HgZn2SeTe2 (Imm2)

The starting structure is that of ZnTe (F-43m), with 1/3 of the Zn replaced by Hg and 1/3 of the Te replaced by Se in one ordered arrangement.

How was it computed?
PBEsol: plane-wave DFT (VASP), gave the structure
HSE06@PBE: hybrid DFT (GPAW), at the PBEsol geometry
PET-MAD-S 1.6: machine-learned potential, relaxed for itself

Computing times, on virtual CPUs of a shared server
Method | k-points | One run
PBEsol (VASP) | 6×6×6 | not given
HSE06@PBE (GPAW) | 3×3×3 | 15 min on 2 CPUs
PET-MAD-S 1.6 | n/a | under 1 s on 1 CPU
One run is the wall time to compute the 6-atom cell from scratch, at fixed geometry with those k-points, plus any analysis of its bands, orbitals and charges, which differs between methods.

Spin-orbit coupling is left out of the properties listed below, though the crystal holds Hg and Te.

Where are the atoms?
The crystal is orthorhombic (Imm2). Its primitive cell in POSCAR format:
HgZn2SeTe2
1.0
0 -4.3137 0
-4.2858 0 0
2.1429 -2.1568 -9.1372
Zn Se Te Hg
2 1 2 1
Direct
0.8363 0.1637 0.3273
0.1712 0.8288 0.6576
0.9062 0.5938 0.1876
0.2543 0.2457 0.4914
0.5897 0.9103 0.8206
0.4923 0.5077 0.0154

Hg has 2 Se at 2.67 and 2 Te at 2.79 Å.

What is known of its stability?
At 0 K, PBEsol finds no imaginary vibration at the zone centre.

What does the calculation predict?
Property | PBEsol | HSE06@PBE | PET-MAD-S 1.6
Band gap (eV) | 0.20 | 1.07 | n/a
Formation energy (eV/atom) | −0.347 | n/a | −0.503
Volume per atom (Å³) | 28.15 | n/a | 28.75
Bulk modulus (GPa) | 51 | n/a | 47
Shear modulus (GPa) | 20 | n/a | 21
Highest TO phonon at Γ (cm⁻¹) | 195 | n/a | 195

The PBEsol gap is so narrow that the bands may be crossed or inverted. The force field Stillinger-Weber disagrees on the highest TO phonon at Γ, giving 301 cm⁻¹.